Relaxed structures: ScNbCo4

In ScNbCo4, one Co atom in 16 was replaced by Zn or Pt. All runs used one cell of 24 atoms, in which the atoms and the lattice relaxed.

ScNbCo4 (F-43m), relaxed in r2SCAN+rVV10:
{"group": "F-43m", "cell": {"a": 6.698}, "sites": [["Co", "16e", 0.1257, 0.1257, 0.3743], ["Nb", "4d", 0.25, 0.25, 0.75], ["Sc", "4a", 0, 0, 0]]}

ScNbCo4 (F-43m), relaxed in HSE06:
{"group": "F-43m", "cell": {"a": 6.697}, "sites": [["Co", "16e", 0.1259, 0.1259, 0.3741], ["Nb", "4d", 0.25, 0.25, 0.75], ["Sc", "4a", 0, 0, 0]]}

ScNbCo4 (F-43m), relaxed in HISS:
{"group": "F-43m", "cell": {"a": 6.677}, "sites": [["Co", "16e", 0.1258, 0.1258, 0.3742], ["Nb", "4d", 0.25, 0.25, 0.75], ["Sc", "4a", 0, 0, 0]]}

Zn substituting for Co in ScNbCo4 (F-43m), 1 in 16, relaxed in r2SCAN:
{"group": "R3m", "cell": {"a": 9.572, "c": 11.612}, "sites": [["Co", "9b", 0.0033, 0.5017, 0.3742], ["Co", "9b", 0.0847, 0.1693, 0.5441], ["Co", "9b", 0.1672, 0.0836, 0.2028], ["Co", "18c", 0.0831, 0.4157, 0.5431], ["Nb", "3a", 0, 0, 0.7475], ["Nb", "9b", 0.0102, 0.5051, 0.7522], ["Sc", "3a", 0, 0, 0.9935], ["Sc", "9b", 0.0002, 0.5001, 0.0024], ["Zn", "3a", 0, 0, 0.3739]]}

Zn substituting for Co in ScNbCo4 (F-43m), 1 in 16, relaxed in PBEsol:
{"group": "R3m", "cell": {"a": 9.524, "c": 11.558}, "sites": [["Co", "9b", 0.0035, 0.5018, 0.3743], ["Co", "9b", 0.0846, 0.1693, 0.5438], ["Co", "9b", 0.1671, 0.0836, 0.2029], ["Co", "18c", 0.0832, 0.4157, 0.5432], ["Nb", "3a", 0, 0, 0.7478], ["Nb", "9b", 0.0097, 0.5048, 0.752], ["Sc", "3a", 0, 0, 0.994], ["Sc", "9b", 0.1668, 0.3336, 0.3355], ["Zn", "3a", 0, 0, 0.3737]]}

Zn substituting for Co in ScNbCo4 (F-43m), 1 in 16, relaxed in r2SCAN+rVV10:
{"group": "R3m", "cell": {"a": 9.544, "c": 11.576}, "sites": [["Co", "9b", 0.0031, 0.5015, 0.3742], ["Co", "9b", 0.0847, 0.1693, 0.544], ["Co", "9b", 0.1672, 0.0836, 0.2031], ["Co", "18c", 0.0832, 0.4158, 0.543], ["Nb", "3a", 0, 0, 0.7479], ["Nb", "9b", 0.0098, 0.5049, 0.752], ["Sc", "3a", 0, 0, 0.9938], ["Sc", "9b", 0.0001, 0.5001, 0.0023], ["Zn", "3a", 0, 0, 0.374]]}

Zn substituting for Co in ScNbCo4 (F-43m), 1 in 16, relaxed in HSE06:
{"group": "R3m", "cell": {"a": 9.566, "c": 11.524}, "sites": [["Co", "9b", 0.004, 0.502, 0.3738], ["Co", "9b", 0.0848, 0.1695, 0.5442], ["Co", "9b", 0.1668, 0.0834, 0.203], ["Co", "18c", 0.083, 0.4156, 0.5429], ["Nb", "3a", 0, 0, 0.7442], ["Nb", "9b", 0.0124, 0.5062, 0.7529], ["Sc", "3a", 0, 0, 0.9911], ["Sc", "9b", 0.0016, 0.5008, 0.0039], ["Zn", "3a", 0, 0, 0.374]]}

Pt substituting for Co in ScNbCo4 (F-43m), 1 in 16, relaxed in r2SCAN:
{"group": "R3m", "cell": {"a": 9.535, "c": 11.813}, "sites": [["Co", "9b", 0.0039, 0.5019, 0.3745], ["Co", "9b", 0.0844, 0.1689, 0.5475], ["Co", "9b", 0.1664, 0.0832, 0.1989], ["Co", "18c", 0.0832, 0.4157, 0.5432], ["Nb", "3a", 0, 0, 0.7486], ["Nb", "9b", 0.0098, 0.5049, 0.7528], ["Pt", "3a", 0, 0, 0.3731], ["Sc", "3a", 0, 0, 0.993], ["Sc", "9b", 0.1668, 0.3337, 0.3349]]}

Pt substituting for Co in ScNbCo4 (F-43m), 1 in 16, relaxed in PBEsol:
{"group": "R3m", "cell": {"a": 9.491, "c": 11.752}, "sites": [["Co", "9b", 0.0036, 0.5018, 0.3746], ["Co", "9b", 0.0846, 0.1691, 0.5472], ["Co", "9b", 0.1667, 0.0834, 0.1995], ["Co", "18c", 0.0835, 0.4159, 0.5432], ["Nb", "3a", 0, 0, 0.7491], ["Nb", "9b", 0.0088, 0.5044, 0.7524], ["Pt", "3a", 0, 0, 0.3732], ["Sc", "3a", 0, 0, 0.9939], ["Sc", "9b", 0.167, 0.334, 0.3345]]}

Pt substituting for Co in ScNbCo4 (F-43m), 1 in 16, relaxed in r2SCAN+rVV10:
{"group": "R3m", "cell": {"a": 9.508, "c": 11.777}, "sites": [["Co", "9b", 0.0037, 0.5018, 0.3745], ["Co", "9b", 0.0845, 0.1689, 0.5475], ["Co", "9b", 0.1665, 0.0833, 0.1991], ["Co", "18c", 0.0833, 0.4158, 0.5432], ["Nb", "3a", 0, 0, 0.749], ["Nb", "9b", 0.0094, 0.5047, 0.7526], ["Pt", "3a", 0, 0, 0.3732], ["Sc", "3a", 0, 0, 0.9934], ["Sc", "9b", 0.1669, 0.3339, 0.3347]]}

Pt substituting for Co in ScNbCo4 (F-43m), 1 in 16, relaxed in HSE06:
{"group": "R3m", "cell": {"a": 9.487, "c": 11.831}, "sites": [["Co", "9b", 0.0039, 0.5019, 0.3742], ["Co", "9b", 0.0843, 0.1686, 0.5478], ["Co", "9b", 0.1648, 0.0824, 0.1984], ["Co", "18c", 0.0828, 0.4154, 0.5433], ["Nb", "3a", 0, 0, 0.7489], ["Nb", "9b", 0.0106, 0.5053, 0.7535], ["Pt", "3a", 0, 0, 0.3732], ["Sc", "3a", 0, 0, 0.9919], ["Sc", "9b", 0.1674, 0.3349, 0.3349]]}

Pt substituting for Co in ScNbCo4 (F-43m), 1 in 16, relaxed in HISS:
{"group": "R3m", "cell": {"a": 9.448, "c": 11.834}, "sites": [["Co", "9b", 0.0004, 0.5002, 0.3742], ["Co", "9b", 0.0838, 0.1676, 0.5493], ["Co", "9b", 0.1638, 0.0819, 0.1996], ["Co", "18c", 0.0826, 0.4157, 0.5418], ["Nb", "3a", 0, 0, 0.7495], ["Nb", "9b", 0.0111, 0.5056, 0.7538], ["Pt", "3a", 0, 0, 0.3744], ["Sc", "3a", 0, 0, 0.9907], ["Sc", "9b", 0.1682, 0.3364, 0.3346]]}
